Relaxed structures: MgY3Ir2RhZn2

One point defect at a time was put into MgY3Ir2RhZn2: Mg vacancy; Rh-on-Y antisite (site 1 of 2); Zn-on-Rh antisite. The perfect cell has 36 atoms. Its lattice was held, and the atoms relaxed.

MgY3Ir2RhZn2 (Amm2), relaxed in PBEsol:
{"group": "Amm2", "cell": {"a": 3.898, "b": 12.304, "c": 7.082}, "sites": [["Ir", "4e", 0.5, 0.1666, 0.1001], ["Mg", "2b", 0.5, 0, 0.3606], ["Rh", "2a", 0, 0, 0.6117], ["Y", "2a", 0, 0, 0.9984], ["Y", "4d", 0, 0.2099, 0.3958], ["Zn", "4e", 0.5, 0.1247, 0.7201]]}

A neutral Mg vacancy in MgY3Ir2RhZn2 (Amm2), 36-atom cell, relaxed in r2SCAN:
{"group": "Amm2", "cell": {"a": 12.41, "b": 7.865, "c": 14.256}, "sites": [["Ir", "4c", 0.1633, 0, 0.803], ["Ir", "4c", 0.1752, 0, 0.2935], ["Ir", "4c", 0.328, 0, 0.0467], ["Ir", "4c", 0.3345, 0, 0.5484], ["Mg", "2a", 0, 0, 0.9363], ["Mg", "2b", 0.5, 0, 0.1805], ["Mg", "2b", 0.5, 0, 0.6773], ["Rh", "4d", 0, 0.2359, 0.558], ["Rh", "4e", 0.5, 0.2411, 0.8043], ["Y", "4d", 0, 0.2405, 0.2548], ["Y", "4e", 0.5, 0.2446, 0.9985], ["Y", "8f", 0.2022, 0.2394, 0.4482], ["Y", "8f", 0.291, 0.2498, 0.6965], ["Zn", "4c", 0.1174, 0, 0.1085], ["Zn", "4c", 0.1245, 0, 0.6161], ["Zn", "4c", 0.3687, 0, 0.8609], ["Zn", "4c", 0.38, 0, 0.3585]]}

A neutral Mg vacancy in MgY3Ir2RhZn2 (Amm2), 36-atom cell, relaxed in PBEsol:
{"group": "Amm2", "cell": {"a": 12.304, "b": 7.796, "c": 14.164}, "sites": [["Ir", "4c", 0.1643, 0, 0.8023], ["Ir", "4c", 0.1732, 0, 0.2941], ["Ir", "4c", 0.3279, 0, 0.0468], ["Ir", "4c", 0.3341, 0, 0.5486], ["Mg", "2a", 0, 0, 0.9355], ["Mg", "2b", 0.5, 0, 0.1794], ["Mg", "2b", 0.5, 0, 0.6776], ["Rh", "4d", 0, 0.234, 0.5567], ["Rh", "4e", 0.5, 0.2435, 0.8047], ["Y", "4d", 0, 0.2422, 0.2541], ["Y", "4e", 0.5, 0.2456, 0.9985], ["Y", "8f", 0.2022, 0.24, 0.4482], ["Y", "8f", 0.2908, 0.249, 0.1969], ["Zn", "4c", 0.1171, 0, 0.1086], ["Zn", "4c", 0.1262, 0, 0.616], ["Zn", "4c", 0.3696, 0, 0.8611], ["Zn", "4c", 0.3783, 0, 0.3595]]}

A neutral Rh-on-Y antisite (site 1 of 2) in MgY3Ir2RhZn2 (Amm2), 36-atom cell, relaxed in r2SCAN:
{"group": "Amm2", "cell": {"a": 12.41, "b": 7.865, "c": 14.256}, "sites": [["Ir", "8f", 0.1592, 0.2312, 0.0469], ["Ir", "8f", 0.3297, 0.2483, 0.8035], ["Mg", "4d", 0, 0.2252, 0.1756], ["Mg", "4e", 0.5, 0.2498, 0.432], ["Rh", "2a", 0, 0, 0.3141], ["Rh", "2a", 0, 0, 0.7891], ["Rh", "2a", 0, 0, 0.9775], ["Rh", "2b", 0.5, 0, 0.0593], ["Rh", "2b", 0.5, 0, 0.5568], ["Y", "2a", 0, 0, 0.5114], ["Y", "2b", 0.5, 0, 0.2511], ["Y", "2b", 0.5, 0, 0.7495], ["Y", "4c", 0.2049, 0, 0.693], ["Y", "4c", 0.2116, 0, 0.2016], ["Y", "4c", 0.2818, 0, 0.451], ["Y", "4c", 0.2871, 0, 0.9487], ["Zn", "8f", 0.1146, 0.2386, 0.8643], ["Zn", "8f", 0.3694, 0.2494, 0.6084]]}

A neutral Rh-on-Y antisite (site 1 of 2) in MgY3Ir2RhZn2 (Amm2), 36-atom cell, relaxed in PBEsol:
{"group": "Amm2", "cell": {"a": 12.304, "b": 7.796, "c": 14.164}, "sites": [["Ir", "8f", 0.1599, 0.2306, 0.0469], ["Ir", "8f", 0.3294, 0.2481, 0.8027], ["Mg", "4d", 0, 0.2246, 0.1755], ["Mg", "4e", 0.5, 0.2495, 0.4311], ["Rh", "2a", 0, 0, 0.3149], ["Rh", "2a", 0, 0, 0.7895], ["Rh", "2a", 0, 0, 0.9791], ["Rh", "2b", 0.5, 0, 0.0593], ["Rh", "2b", 0.5, 0, 0.5567], ["Y", "2a", 0, 0, 0.511], ["Y", "2b", 0.5, 0, 0.2508], ["Y", "2b", 0.5, 0, 0.7492], ["Y", "4c", 0.2047, 0, 0.6931], ["Y", "4c", 0.2113, 0, 0.2017], ["Y", "4c", 0.2819, 0, 0.4507], ["Y", "4c", 0.2881, 0, 0.9487], ["Zn", "8f", 0.1157, 0.2381, 0.8646], ["Zn", "8f", 0.3693, 0.2492, 0.6091]]}

A neutral Zn-on-Rh antisite in MgY3Ir2RhZn2 (Amm2), 36-atom cell, relaxed in r2SCAN:
{"group": "Amm2", "cell": {"a": 12.41, "b": 7.865, "c": 14.256}, "sites": [["Ir", "8f", 0.1668, 0.2482, 0.0503], ["Ir", "8f", 0.3337, 0.2493, 0.8006], ["Mg", "4d", 0, 0.2465, 0.179], ["Mg", "4e", 0.5, 0.2498, 0.9305], ["Rh", "2a", 0, 0, 0.3067], ["Rh", "2b", 0.5, 0, 0.0556], ["Rh", "2b", 0.5, 0, 0.5555], ["Y", "2a", 0, 0, 0.0029], ["Y", "2a", 0, 0, 0.5006], ["Y", "2b", 0.5, 0, 0.249], ["Y", "2b", 0.5, 0, 0.7493], ["Y", "4c", 0.2107, 0, 0.1989], ["Y", "4c", 0.2141, 0, 0.6956], ["Y", "4c", 0.2899, 0, 0.9477], ["Y", "4c", 0.2911, 0, 0.4474], ["Zn", "2a", 0, 0, 0.8023], ["Zn", "8f", 0.1266, 0.2475, 0.3613], ["Zn", "8f", 0.3764, 0.2493, 0.1091]]}

A neutral Zn-on-Rh antisite in MgY3Ir2RhZn2 (Amm2), 36-atom cell, relaxed in PBEsol:
{"group": "Amm2", "cell": {"a": 12.304, "b": 7.796, "c": 14.164}, "sites": [["Ir", "8f", 0.1671, 0.2483, 0.0499], ["Ir", "8f", 0.3333, 0.2493, 0.8001], ["Mg", "4d", 0, 0.2474, 0.1786], ["Mg", "4e", 0.5, 0.2498, 0.9298], ["Rh", "2a", 0, 0, 0.3066], ["Rh", "2b", 0.5, 0, 0.0557], ["Rh", "2b", 0.5, 0, 0.5556], ["Y", "2a", 0, 0, 0.0032], ["Y", "2a", 0, 0, 0.5001], ["Y", "2b", 0.5, 0, 0.2488], ["Y", "2b", 0.5, 0, 0.7491], ["Y", "4c", 0.2103, 0, 0.199], ["Y", "4c", 0.2139, 0, 0.6955], ["Y", "4c", 0.2903, 0, 0.9478], ["Y", "4c", 0.2912, 0, 0.4475], ["Zn", "2a", 0, 0, 0.8031], ["Zn", "8f", 0.1267, 0.248, 0.3619], ["Zn", "8f", 0.3759, 0.2492, 0.1098]]}
